Relaxed structures: Sn2Pt2SSe7

One point defect at a time was put into Sn2Pt2SSe7: S-on-Sn antisite; Pt vacancy (next to 6 Se); Se-on-Pt antisite (next to 6 Se). The perfect cell has 36 atoms. Its lattice was held, and the atoms relaxed.

Sn2Pt2SSe7 (P1), relaxed in r2SCAN+rVV10:
36
Lattice="6.439 -3.7605 5.7326 -0.0394 7.5209 5.7861 -6.5179 -3.7605 5.8397" pbc="T T T"
Se -2.072 0.001 4.277
Se 0.899 -1.875 4.39
Se 0.899 1.875 4.39
Pt 6.437 -3.761 5.732
Sn 3.211 -1.86 5.733
Sn -3.267 -1.9 5.787
Pt -0.041 0 5.786
Pt -0.056 3.76 5.781
Se 5.487 -1.88 7.121
Se 1.998 -3.762 7.239
Se -0.992 -1.88 7.174
Se -0.991 1.881 7.174
Se 1.998 3.759 7.239
Se -0.992 5.641 7.174
Se -4.474 -3.761 7.324
Se -4.48 -0.001 7.293
Se 2.004 -0.001 7.27
Se 4.367 3.761 10.009
Se -2.112 0.001 10.063
Se 0.86 -5.646 10.176
S -2.105 -3.76 10.218
Se 0.86 -1.875 10.176
S 4.373 0.001 10.164
Se -5.618 1.885 10.23
Se 0.86 1.875 10.176
S -2.105 3.761 10.218
Sn 3.172 -1.86 11.52
Sn 3.172 1.86 11.519
Pt -0.095 -3.76 11.567
Sn -3.307 -1.9 11.573
Pt -0.08 0 11.572
Sn -3.307 1.9 11.573
Pt -0.095 3.76 11.567
Se -1.031 -1.88 12.96
Se -1.031 1.881 12.96
Se 1.965 -0.001 13.057

Sn2Pt2SSe7 (P1), relaxed in rVV10:
36
Lattice="6.6182 -3.8662 5.531 -0.0444 7.7324 5.587 -6.707 -3.8662 5.6431" pbc="T T T"
Pt -0.001 0 0
Se -2.128 0.001 4.048
Se 0.916 -1.928 4.172
Se 0.916 1.927 4.172
Sn 3.3 -1.91 5.532
Sn -3.362 -1.956 5.588
Pt -0.045 0 5.587
Pt -0.065 3.866 5.582
Se 5.645 -1.934 6.938
Se -1.018 -1.932 6.994
Se -1.017 1.932 6.994
Se -1.018 5.801 6.994
Se 2.039 -3.867 7.066
Se -4.623 -0.001 7.122
Se 2.048 -0.001 7.099
Se 2.039 3.866 7.066
Se -4.615 -3.867 7.155
Se -2.173 0.001 9.635
Se 4.49 3.867 9.579
S 4.502 0.001 9.742
Se 0.871 -5.806 9.759
S -2.16 -3.865 9.798
Se 0.872 -1.928 9.759
Se -5.791 1.939 9.815
Se 0.871 1.927 9.759
S -2.16 3.867 9.798
Sn 3.256 -1.91 11.119
Sn 3.256 1.91 11.119
Pt -0.109 -3.866 11.169
Sn -3.407 -1.956 11.175
Pt -0.089 0 11.174
Sn -3.407 1.957 11.175
Pt -0.109 3.866 11.169
Se -1.062 -1.932 12.581
Se -1.062 1.932 12.581
Se 2.003 -0.001 12.686

A neutral S-on-Sn antisite in Sn2Pt2SSe7 (P1), 36-atom cell, relaxed in r2SCAN+rVV10:
36
Lattice="6.439 -3.7605 5.7326 -0.0394 7.5209 5.7861 -6.5179 -3.7605 5.8397" pbc="T T T"
Se -2.066 -0.002 4.274
Se 0.889 -1.893 4.418
Se 0.913 1.863 4.379
Sn -3.256 -1.955 5.744
Pt -0.082 -3.766 5.81
Sn 3.211 -1.858 5.759
Pt -0.039 0.006 5.79
Pt -0.038 3.776 5.759
Se 5.517 -1.898 7.118
Se -1.015 -1.863 7.184
Se -0.97 1.9 7.17
Se 2.061 3.89 7.166
Se -0.976 5.629 7.169
Se -4.419 -3.87 7.272
Se 1.975 -3.762 7.266
Se -4.475 -0.041 7.271
Se 2.005 0.04 7.274
Se 4.377 3.755 10.029
Se -2.155 0.088 10.094
Se 0.85 -5.654 10.159
S -2.108 -3.76 10.222
Se 0.841 -1.852 10.183
S 4.384 0.004 10.174
Se -5.558 1.88 10.222
Se 0.85 1.895 10.198
S -2.119 3.696 10.233
Sn -3.291 -1.87 11.545
Sn 3.17 -1.868 11.527
Sn 3.165 1.862 11.54
Pt -0.093 -3.765 11.561
Pt -0.108 0.019 11.582
S -3.328 1.879 11.599
Pt -6.538 3.738 11.615
Se -1.027 -1.88 12.961
Se -1.132 1.881 12.961
Se 1.938 -0.002 13.062

A neutral S-on-Sn antisite in Sn2Pt2SSe7 (P1), 36-atom cell, relaxed in rVV10:
36
Lattice="6.6182 -3.8662 5.531 -0.0444 7.7324 5.587 -6.707 -3.8662 5.6431" pbc="T T T"
Se -2.118 -0.007 4.044
Se 0.908 -1.939 4.209
Se 0.94 1.902 4.154
Sn -3.348 -2.025 5.535
Pt -0.056 3.88 5.542
Pt -0.082 -3.869 5.627
Sn 3.298 -1.902 5.562
Pt -0.043 0.006 5.596
Se 5.671 -1.951 6.932
Se -1.053 -1.907 7.014
Se -1.003 1.952 6.984
Se 2.09 4.002 6.981
Se -1.006 5.781 6.979
Se -4.569 -3.974 7.091
Se 2.03 -3.865 7.098
Se -4.608 -0.044 7.087
Se 2.051 0.043 7.111
Se 4.483 3.865 9.596
Se 0.849 -5.815 9.728
S 4.503 0.002 9.742
Se -2.212 0.091 9.684
S -2.17 -3.862 9.813
Se 0.856 -1.903 9.763
Se -5.738 1.931 9.792
Se 0.865 1.958 9.787
S -2.164 3.796 9.826
Sn 3.256 -1.923 11.119
Sn 3.249 1.911 11.137
Pt -0.106 -3.871 11.161
Sn -3.391 -1.921 11.154
Pt -0.106 0.02 11.193
S -3.437 1.927 11.21
Pt -6.744 3.843 11.208
Se -1.044 -1.929 12.593
Se -1.149 1.934 12.6
Se 1.996 -0.007 12.689

A neutral Pt vacancy (next to 6 Se) in Sn2Pt2SSe7 (P1), 36-atom cell, relaxed in r2SCAN+rVV10:
35
Lattice="6.439 -3.7605 5.7326 -0.0394 7.5209 5.7861 -6.5179 -3.7605 5.8397" pbc="T T T"
Se 0.796 -1.902 4.303
Se 0.894 1.813 4.333
Se -2.18 -0.124 4.359
Sn 3.269 -1.912 5.39
Pt -0.049 -0.058 5.745
Pt -0.075 3.624 5.709
Pt -0.057 -3.76 5.789
Sn -3.333 -1.957 6.155
Se 5.779 -2.077 6.744
Se -0.712 5.856 6.7
Se 2.147 -3.759 7.039
Se 2.076 -0.114 7.132
Se -0.997 1.819 7.137
Se -0.899 -1.871 7.227
Se 1.858 3.645 7.285
Se -4.488 0.129 7.433
Se -4.188 -3.778 7.846
Se 4.085 3.779 9.485
S 4.346 -0.108 10.011
Se 0.765 1.873 10.135
S -1.978 -3.649 10.195
Se 0.857 -1.818 10.205
Se -2.188 0.117 10.21
S -2.245 3.756 10.431
Se 0.606 -5.836 10.608
Se -5.878 2.047 10.566
Sn 3.233 1.91 11.166
Sn 3.169 -1.859 11.508
Pt -0.082 -3.625 11.636
Sn -3.309 -1.896 11.578
Pt -0.071 0.056 11.616
Sn -3.365 1.957 11.932
Se -1.026 -1.814 13.024
Se 2.073 0.116 12.977
Se -0.923 1.899 13.058

A neutral Pt vacancy (next to 6 Se) in Sn2Pt2SSe7 (P1), 36-atom cell, relaxed in rVV10:
35
Lattice="6.6182 -3.8662 5.531 -0.0444 7.7324 5.587 -6.707 -3.8662 5.6431" pbc="T T T"
Se 0.826 -1.941 4.121
Se -2.207 -0.099 4.103
Se 0.902 1.88 4.146
Sn 3.358 -1.966 5.272
Pt -0.08 3.747 5.529
Pt -0.066 -3.864 5.59
Pt -0.055 -0.046 5.572
Sn -3.44 -2.006 5.88
Se 5.954 -2.134 6.584
Se -0.716 6.034 6.551
Se 2.159 -3.876 6.92
Se -0.964 -1.927 7.036
Se 2.109 -0.092 7
Se -1.036 1.892 6.969
Se 1.935 3.779 7.106
Se -4.621 0.118 7.238
Se -4.345 -3.883 7.601
Se 4.228 3.882 9.128
S 4.454 -0.095 9.614
Se -2.235 0.093 9.744
Se 0.811 1.93 9.729
S -2.056 -3.781 9.784
Se 0.882 -1.888 9.779
S -2.275 3.873 9.957
Se -6.063 2.093 10.119
Se 0.599 -6.011 10.153
Sn 3.325 1.95 10.845
Sn 3.254 -1.909 11.108
Pt -0.098 -3.748 11.218
Sn -3.407 -1.954 11.178
Pt -0.079 0.044 11.195
Sn -3.466 2.021 11.445
Se -1.051 -1.881 12.617
Se 2.086 0.094 12.639
Se -0.975 1.939 12.64

A neutral Se-on-Pt antisite (next to 6 Se) in Sn2Pt2SSe7 (P1), 36-atom cell, relaxed in r2SCAN+rVV10:
36
Lattice="6.439 -3.7605 5.7326 -0.0394 7.5209 5.7861 -6.5179 -3.7605 5.8397" pbc="T T T"
Se 0.008 0 0.019
Se -2.072 0 4.282
Se 0.897 -1.871 4.394
Se 0.899 1.879 4.389
Sn 3.236 -1.864 5.711
Sn -3.283 -1.904 5.796
Pt -0.041 0.003 5.786
Pt -0.059 3.749 5.783
Se 2.012 -3.752 7.21
Se -0.988 -1.876 7.171
Se 5.43 -1.766 7.217
Se -0.994 1.881 7.177
Se 1.987 3.756 7.242
Se -4.48 -0.006 7.289
Se 2.005 -0.004 7.261
Se -1.052 5.529 7.277
Se -4.379 -3.759 7.449
Se 4.284 3.759 9.89
Se 0.911 -5.558 10.086
Se -2.115 0.003 10.067
Se -5.57 1.794 10.146
S -2.095 -3.758 10.213
Se 0.862 -1.876 10.167
S 4.372 0.007 10.162
Se 0.858 1.872 10.177
S -2.124 3.752 10.246
Sn 3.171 -1.858 11.516
Sn 3.191 1.867 11.507
Pt -0.093 -3.749 11.564
Sn -3.308 -1.901 11.572
Pt -0.081 -0.003 11.567
Sn -3.327 1.899 11.594
Pt -0.096 3.761 11.567
Se -1.03 -1.883 12.957
Se 1.962 0.001 13.044
Se -1.027 1.875 12.956

A neutral Se-on-Pt antisite (next to 6 Se) in Sn2Pt2SSe7 (P1), 36-atom cell, relaxed in rVV10:
36
Lattice="6.6182 -3.8662 5.531 -0.0444 7.7324 5.587 -6.707 -3.8662 5.6431" pbc="T T T"
Se 0.012 0 0.028
Se -2.127 0.003 4.061
Se 0.912 -1.921 4.178
Se 0.916 1.927 4.176
Sn 3.325 -1.912 5.502
Sn -3.375 -1.957 5.596
Pt -0.046 0.002 5.594
Pt -0.068 3.847 5.589
Se 2.057 -3.855 7.034
Se -1.018 -1.929 6.995
Se 5.58 -1.805 7.028
Se -1.028 1.928 7.003
Se -4.625 -0.008 7.115
Se 2.055 -0.004 7.09
Se 2.031 3.86 7.07
Se -1.091 5.676 7.099
Se -4.497 -3.863 7.289
Se 4.398 3.862 9.453
Se -2.179 0.001 9.64
Se 0.931 -5.71 9.665
Se 0.88 -1.922 9.743
S 4.5 0.008 9.742
Se -5.739 1.837 9.737
S -2.153 -3.861 9.791
Se 0.87 1.925 9.757
S -2.181 3.855 9.831
Sn 3.255 -1.907 11.115
Sn 3.273 1.914 11.103
Pt -0.107 -3.847 11.158
Sn -3.409 -1.957 11.174
Pt -0.09 -0.003 11.165
Sn -3.427 1.952 11.199
Pt -0.11 3.867 11.169
Se -1.065 -1.932 12.572
Se -1.061 1.925 12.574
Se 2.003 0.001 12.667
